Relaxed structures: CsAlAsH

Biaxial strain was applied to CsAlAsH in the (0001) plane. Positive strain is tensile. Indices refer to the conventional cell of the ordered crystal (P3m1). The atoms and the rest of the lattice relaxed, so that the only stress is the imposed one.

CsAlAsH (P3m1), relaxed in LDA (GPAW):
{"group": "P3m1", "cell": {"a": 4.093, "c": 6.415}, "sites": [["Al", "1b", "1/3", "2/3", 0.4268], ["As", "1c", "2/3", "1/3", 0.5418], ["Cs", "1a", 0, 0, 0.9645], ["H", "1b", "1/3", "2/3", 0.1704]]}

CsAlAsH (P3m1), relaxed in SCAN (VASP):
{"group": "P3m1", "cell": {"a": 4.137, "c": 6.661}, "sites": [["Al", "1b", "1/3", "2/3", 0.4263], ["As", "1c", "2/3", "1/3", 0.536], ["Cs", "1a", 0, 0, 0.9607], ["H", "1b", "1/3", "2/3", 0.1804]]}

CsAlAsH (P3m1), relaxed in TM (VASP):
{"group": "P3m1", "cell": {"a": 4.128, "c": 6.534}, "sites": [["Al", "1b", "1/3", "2/3", 0.4258], ["As", "1c", "2/3", "1/3", 0.5364], ["Cs", "1a", 0, 0, 0.965], ["H", "1b", "1/3", "2/3", 0.1761]]}

CsAlAsH (P3m1), +0.8% biaxial strain in the (0001) plane, relaxed in HSE06 (our DFT code):
{"group": "P3m1", "cell": {"a": 4.178, "c": 6.641}, "sites": [["Al", "1b", "1/3", "2/3", 0.4268], ["As", "1c", "2/3", "1/3", 0.5367], ["Cs", "1a", 0, 0, 0.9607], ["H", "1b", "1/3", "2/3", 0.1792]]}

CsAlAsH (P3m1), +0.8% biaxial strain in the (0001) plane, relaxed in PBEsol (our DFT code):
{"group": "P3m1", "cell": {"a": 4.163, "c": 6.48}, "sites": [["Al", "1b", "1/3", "2/3", 0.4269], ["As", "1c", "2/3", "1/3", 0.5399], ["Cs", "1a", 0, 0, 0.9646], ["H", "1b", "1/3", "2/3", 0.1719]]}

CsAlAsH (P3m1), +0.8% biaxial strain in the (0001) plane, relaxed in r2SCAN (our DFT code):
{"group": "P3m1", "cell": {"a": 4.176, "c": 6.632}, "sites": [["Al", "1b", "1/3", "2/3", 0.4268], ["As", "1c", "2/3", "1/3", 0.5352], ["Cs", "1a", 0, 0, 0.9618], ["H", "1b", "1/3", "2/3", 0.1796]]}

CsAlAsH (P3m1), +0.8% biaxial strain in the (0001) plane, relaxed in LDA (GPAW):
{"group": "P3m1", "cell": {"a": 4.126, "c": 6.37}, "sites": [["Al", "1b", "1/3", "2/3", 0.4274], ["As", "1c", "2/3", "1/3", 0.5408], ["Cs", "1a", 0, 0, 0.9659], ["H", "1b", "1/3", "2/3", 0.1692]]}

CsAlAsH (P3m1), +0.8% biaxial strain in the (0001) plane, relaxed in SCAN (VASP):
{"group": "P3m1", "cell": {"a": 4.17, "c": 6.621}, "sites": [["Al", "1b", "1/3", "2/3", 0.4268], ["As", "1c", "2/3", "1/3", 0.5351], ["Cs", "1a", 0, 0, 0.9619], ["H", "1b", "1/3", "2/3", 0.1796]]}

CsAlAsH (P3m1), +0.8% biaxial strain in the (0001) plane, relaxed in TM (VASP):
{"group": "P3m1", "cell": {"a": 4.161, "c": 6.486}, "sites": [["Al", "1b", "1/3", "2/3", 0.4264], ["As", "1c", "2/3", "1/3", 0.5354], ["Cs", "1a", 0, 0, 0.9667], ["H", "1b", "1/3", "2/3", 0.1749]]}

CsAlAsH (P3m1), +1.6% biaxial strain in the (0001) plane, relaxed in HSE06 (our DFT code):
{"group": "P3m1", "cell": {"a": 4.211, "c": 6.603}, "sites": [["Al", "1b", "1/3", "2/3", 0.4272], ["As", "1c", "2/3", "1/3", 0.5357], ["Cs", "1a", 0, 0, 0.9621], ["H", "1b", "1/3", "2/3", 0.1783]]}

CsAlAsH (P3m1), +1.6% biaxial strain in the (0001) plane, relaxed in PBEsol (our DFT code):
{"group": "P3m1", "cell": {"a": 4.196, "c": 6.439}, "sites": [["Al", "1b", "1/3", "2/3", 0.4275], ["As", "1c", "2/3", "1/3", 0.5391], ["Cs", "1a", 0, 0, 0.9658], ["H", "1b", "1/3", "2/3", 0.171]]}

CsAlAsH (P3m1), +1.6% biaxial strain in the (0001) plane, relaxed in r2SCAN (our DFT code):
{"group": "P3m1", "cell": {"a": 4.209, "c": 6.593}, "sites": [["Al", "1b", "1/3", "2/3", 0.4273], ["As", "1c", "2/3", "1/3", 0.5343], ["Cs", "1a", 0, 0, 0.963], ["H", "1b", "1/3", "2/3", 0.1788]]}

CsAlAsH (P3m1), +1.6% biaxial strain in the (0001) plane, relaxed in LDA (GPAW):
{"group": "P3m1", "cell": {"a": 4.159, "c": 6.326}, "sites": [["Al", "1b", "1/3", "2/3", 0.4279], ["As", "1c", "2/3", "1/3", 0.54], ["Cs", "1a", 0, 0, 0.9673], ["H", "1b", "1/3", "2/3", 0.1681]]}

CsAlAsH (P3m1), +1.6% biaxial strain in the (0001) plane, relaxed in SCAN (VASP):
{"group": "P3m1", "cell": {"a": 4.203, "c": 6.583}, "sites": [["Al", "1b", "1/3", "2/3", 0.4273], ["As", "1c", "2/3", "1/3", 0.5343], ["Cs", "1a", 0, 0, 0.963], ["H", "1b", "1/3", "2/3", 0.1788]]}

CsAlAsH (P3m1), +1.6% biaxial strain in the (0001) plane, relaxed in TM (VASP):
{"group": "P3m1", "cell": {"a": 4.194, "c": 6.44}, "sites": [["Al", "1b", "1/3", "2/3", 0.4271], ["As", "1c", "2/3", "1/3", 0.5344], ["Cs", "1a", 0, 0, 0.9681], ["H", "1b", "1/3", "2/3", 0.1738]]}

CsAlAsH (P3m1), +2.4% biaxial strain in the (0001) plane, relaxed in HSE06 (our DFT code):
{"group": "P3m1", "cell": {"a": 4.244, "c": 6.566}, "sites": [["Al", "1b", "1/3", "2/3", 0.4276], ["As", "1c", "2/3", "1/3", 0.535], ["Cs", "1a", 0, 0, 0.9634], ["H", "1b", "1/3", "2/3", 0.1775]]}

CsAlAsH (P3m1), +2.4% biaxial strain in the (0001) plane, relaxed in PBEsol (our DFT code):
{"group": "P3m1", "cell": {"a": 4.229, "c": 6.398}, "sites": [["Al", "1b", "1/3", "2/3", 0.428], ["As", "1c", "2/3", "1/3", 0.5383], ["Cs", "1a", 0, 0, 0.9672], ["H", "1b", "1/3", "2/3", 0.1699]]}

CsAlAsH (P3m1), +2.4% biaxial strain in the (0001) plane, relaxed in r2SCAN (our DFT code):
{"group": "P3m1", "cell": {"a": 4.242, "c": 6.555}, "sites": [["Al", "1b", "1/3", "2/3", 0.4277], ["As", "1c", "2/3", "1/3", 0.5334], ["Cs", "1a", 0, 0, 0.9643], ["H", "1b", "1/3", "2/3", 0.1779]]}

CsAlAsH (P3m1), +2.4% biaxial strain in the (0001) plane, relaxed in LDA (GPAW):
{"group": "P3m1", "cell": {"a": 4.192, "c": 6.282}, "sites": [["Al", "1b", "1/3", "2/3", 0.4285], ["As", "1c", "2/3", "1/3", 0.5392], ["Cs", "1a", 0, 0, 0.9686], ["H", "1b", "1/3", "2/3", 0.167]]}

CsAlAsH (P3m1), +2.4% biaxial strain in the (0001) plane, relaxed in SCAN (VASP):
{"group": "P3m1", "cell": {"a": 4.237, "c": 6.547}, "sites": [["Al", "1b", "1/3", "2/3", 0.4278], ["As", "1c", "2/3", "1/3", 0.5336], ["Cs", "1a", 0, 0, 0.964], ["H", "1b", "1/3", "2/3", 0.178]]}

CsAlAsH (P3m1), +2.4% biaxial strain in the (0001) plane, relaxed in TM (VASP):
{"group": "P3m1", "cell": {"a": 4.227, "c": 6.39}, "sites": [["Al", "1b", "1/3", "2/3", 0.4275], ["As", "1c", "2/3", "1/3", 0.5338], ["Cs", "1a", 0, 0, 0.97], ["H", "1b", "1/3", "2/3", 0.1721]]}

CsAlAsH (P3m1), +2.4% biaxial strain in the (0001) plane, other dimensions held, relaxed in HSE06 (our DFT code):
{"group": "P3m1", "cell": {"a": 4.244, "c": 6.681}, "sites": [["Al", "1b", "1/3", "2/3", 0.4273], ["As", "1c", "2/3", "1/3", 0.5347], ["Cs", "1a", 0, 0, 0.961], ["H", "1b", "1/3", "2/3", 0.1805]]}

CsAlAsH (P3m1), +2.4% biaxial strain in the (0001) plane, other dimensions held, relaxed in PBEsol (our DFT code):
{"group": "P3m1", "cell": {"a": 4.229, "c": 6.523}, "sites": [["Al", "1b", "1/3", "2/3", 0.4276], ["As", "1c", "2/3", "1/3", 0.538], ["Cs", "1a", 0, 0, 0.9644], ["H", "1b", "1/3", "2/3", 0.1734]]}

CsAlAsH (P3m1), +2.4% biaxial strain in the (0001) plane, other dimensions held, relaxed in r2SCAN (our DFT code):
{"group": "P3m1", "cell": {"a": 4.242, "c": 6.672}, "sites": [["Al", "1b", "1/3", "2/3", 0.4273], ["As", "1c", "2/3", "1/3", 0.5332], ["Cs", "1a", 0, 0, 0.962], ["H", "1b", "1/3", "2/3", 0.1809]]}

CsAlAsH (P3m1), +2.4% biaxial strain in the (0001) plane, other dimensions held, relaxed in LDA (GPAW):
{"group": "P3m1", "cell": {"a": 4.192, "c": 6.415}, "sites": [["Al", "1b", "1/3", "2/3", 0.4279], ["As", "1c", "2/3", "1/3", 0.5389], ["Cs", "1a", 0, 0, 0.966], ["H", "1b", "1/3", "2/3", 0.1707]]}

CsAlAsH (P3m1), +2.4% biaxial strain in the (0001) plane, other dimensions held, relaxed in SCAN (VASP):
{"group": "P3m1", "cell": {"a": 4.237, "c": 6.66}, "sites": [["Al", "1b", "1/3", "2/3", 0.427], ["As", "1c", "2/3", "1/3", 0.5332], ["Cs", "1a", 0, 0, 0.9626], ["H", "1b", "1/3", "2/3", 0.1806]]}

CsAlAsH (P3m1), +2.4% biaxial strain in the (0001) plane, other dimensions held, relaxed in TM (VASP):
{"group": "P3m1", "cell": {"a": 4.227, "c": 6.536}, "sites": [["Al", "1b", "1/3", "2/3", 0.4269], ["As", "1c", "2/3", "1/3", 0.5332], ["Cs", "1a", 0, 0, 0.9665], ["H", "1b", "1/3", "2/3", 0.1767]]}
